Relaxed structures: Ti3Co2Cu3

In Ti3Co2Cu3, one Cu atom in 9 was replaced by Pd, Ag or Au. All runs used one cell of 24 atoms, in which the atoms and the lattice relaxed.

Ti3Co2Cu3 (P-62m), relaxed in HSE06:
{"group": "P-62m", "cell": {"a": 6.59, "c": 2.827}, "sites": [["Co", "2d", "1/3", "2/3", 0.5], ["Cu", "3g", 0, 0.2227, 0.5], ["Ti", "3f", 0, 0.5763, 0]]}

Pd substituting for Cu in Ti3Co2Cu3 (P-62m), 1 in 9, relaxed in r2SCAN:
{"group": "Amm2", "cell": {"a": 8.531, "b": 11.364, "c": 6.578}, "sites": [["Co", "4e", 0.5, 0.1695, 0.495], ["Co", "8f", 0.167, 0.1675, 0.4979], ["Cu", "4c", 0.1633, 0, 0.7761], ["Cu", "4e", 0.5, 0.113, 0.1204], ["Cu", "8f", 0.1672, 0.1111, 0.1107], ["Pd", "2b", 0.5, 0, 0.7836], ["Ti", "2a", 0, 0, 0.4183], ["Ti", "4c", 0.3326, 0, 0.422], ["Ti", "4d", 0, 0.21, 0.7882], ["Ti", "8f", 0.3329, 0.2082, 0.7901]]}

Pd substituting for Cu in Ti3Co2Cu3 (P-62m), 1 in 9, relaxed in PBEsol:
{"group": "Amm2", "cell": {"a": 8.512, "b": 11.285, "c": 6.528}, "sites": [["Co", "4d", 0, 0.1694, 0.4949], ["Co", "8f", 0.3331, 0.1674, 0.4982], ["Cu", "4c", 0.3363, 0, 0.7753], ["Cu", "4d", 0, 0.1134, 0.1202], ["Cu", "8f", 0.3329, 0.1116, 0.1111], ["Pd", "2a", 0, 0, 0.7822], ["Ti", "2b", 0.5, 0, 0.417], ["Ti", "4c", 0.1673, 0, 0.4208], ["Ti", "4e", 0.5, 0.2096, 0.7892], ["Ti", "8f", 0.167, 0.2078, 0.7906]]}

Pd substituting for Cu in Ti3Co2Cu3 (P-62m), 1 in 9, relaxed in HSE06:
{"group": "Amm2", "cell": {"a": 8.486, "b": 11.411, "c": 6.616}, "sites": [["Co", "4e", 0.5, 0.1692, 0.4953], ["Co", "8f", 0.1671, 0.1677, 0.4973], ["Cu", "4c", 0.1632, 0, 0.7762], ["Cu", "4e", 0.5, 0.1124, 0.1199], ["Cu", "8f", 0.1674, 0.111, 0.1107], ["Pd", "2b", 0.5, 0, 0.7838], ["Ti", "2a", 0, 0, 0.4218], ["Ti", "4c", 0.3325, 0, 0.4275], ["Ti", "4d", 0, 0.2121, 0.7857], ["Ti", "8f", 0.333, 0.209, 0.7882]]}

Ag substituting for Cu in Ti3Co2Cu3 (P-62m), 1 in 9, relaxed in r2SCAN:
{"group": "Amm2", "cell": {"a": 8.556, "b": 11.435, "c": 6.576}, "sites": [["Ag", "2a", 0, 0, 0.7872], ["Co", "4d", 0, 0.1674, 0.4988], ["Co", "8f", 0.3335, 0.1659, 0.4998], ["Cu", "4c", 0.3384, 0, 0.7751], ["Cu", "4d", 0, 0.1154, 0.1212], ["Cu", "8f", 0.3343, 0.1116, 0.1091], ["Ti", "2b", 0.5, 0, 0.4171], ["Ti", "4c", 0.1684, 0, 0.4136], ["Ti", "4e", 0.5, 0.2111, 0.7891], ["Ti", "8f", 0.1688, 0.2139, 0.7911]]}

Ag substituting for Cu in Ti3Co2Cu3 (P-62m), 1 in 9, relaxed in PBEsol:
{"group": "Amm2", "cell": {"a": 8.546, "b": 11.344, "c": 6.523}, "sites": [["Ag", "2a", 0, 0, 0.7856], ["Co", "4d", 0, 0.1676, 0.4987], ["Co", "8f", 0.3336, 0.1659, 0.5], ["Cu", "4c", 0.3377, 0, 0.7743], ["Cu", "4d", 0, 0.1156, 0.1211], ["Cu", "8f", 0.3344, 0.112, 0.1096], ["Ti", "2b", 0.5, 0, 0.4159], ["Ti", "4c", 0.1684, 0, 0.4124], ["Ti", "4e", 0.5, 0.2106, 0.7899], ["Ti", "8f", 0.1688, 0.2132, 0.7919]]}

Ag substituting for Cu in Ti3Co2Cu3 (P-62m), 1 in 9, relaxed in HSE06:
{"group": "Amm2", "cell": {"a": 8.491, "b": 11.502, "c": 6.625}, "sites": [["Ag", "2a", 0, 0, 0.7881], ["Co", "4d", 0, 0.1672, 0.4986], ["Co", "8f", 0.3332, 0.1663, 0.4993], ["Cu", "4c", 0.3378, 0, 0.7747], ["Cu", "4d", 0, 0.1145, 0.1209], ["Cu", "8f", 0.3343, 0.1115, 0.1093], ["Ti", "2b", 0.5, 0, 0.4219], ["Ti", "4c", 0.1687, 0, 0.4193], ["Ti", "4e", 0.5, 0.2129, 0.7866], ["Ti", "8f", 0.1687, 0.2151, 0.7889]]}

Au substituting for Cu in Ti3Co2Cu3 (P-62m), 1 in 9, relaxed in r2SCAN:
{"group": "Amm2", "cell": {"a": 8.572, "b": 11.403, "c": 6.577}, "sites": [["Au", "2a", 0, 0, 0.7828], ["Co", "4d", 0, 0.1686, 0.496], ["Co", "8f", 0.3335, 0.167, 0.499], ["Cu", "4c", 0.3391, 0, 0.7759], ["Cu", "4d", 0, 0.1142, 0.1207], ["Cu", "8f", 0.335, 0.1116, 0.1108], ["Ti", "2b", 0.5, 0, 0.4182], ["Ti", "4c", 0.169, 0, 0.4179], ["Ti", "4e", 0.5, 0.2104, 0.7889], ["Ti", "8f", 0.1683, 0.2116, 0.7902]]}

Au substituting for Cu in Ti3Co2Cu3 (P-62m), 1 in 9, relaxed in PBEsol:
{"group": "Amm2", "cell": {"a": 8.562, "b": 11.316, "c": 6.523}, "sites": [["Au", "2a", 0, 0, 0.7816], ["Co", "4d", 0, 0.1685, 0.496], ["Co", "8f", 0.3337, 0.1669, 0.4993], ["Cu", "4c", 0.3383, 0, 0.7751], ["Cu", "4d", 0, 0.1147, 0.1206], ["Cu", "8f", 0.3349, 0.112, 0.1111], ["Ti", "2b", 0.5, 0, 0.4169], ["Ti", "4c", 0.1688, 0, 0.4164], ["Ti", "4e", 0.5, 0.2099, 0.7898], ["Ti", "8f", 0.1683, 0.2112, 0.7909]]}

Au substituting for Cu in Ti3Co2Cu3 (P-62m), 1 in 9, relaxed in HSE06:
{"group": "Amm2", "cell": {"a": 8.495, "b": 11.476, "c": 6.626}, "sites": [["Au", "2b", 0.5, 0, 0.7835], ["Co", "4e", 0.5, 0.1682, 0.4966], ["Co", "8f", 0.1669, 0.1673, 0.4984], ["Cu", "4c", 0.1616, 0, 0.7753], ["Cu", "4e", 0.5, 0.1136, 0.1204], ["Cu", "8f", 0.1653, 0.1116, 0.1108], ["Ti", "2a", 0, 0, 0.4225], ["Ti", "4c", 0.3308, 0, 0.4239], ["Ti", "4d", 0, 0.2122, 0.7861], ["Ti", "8f", 0.3319, 0.2126, 0.7882]]}
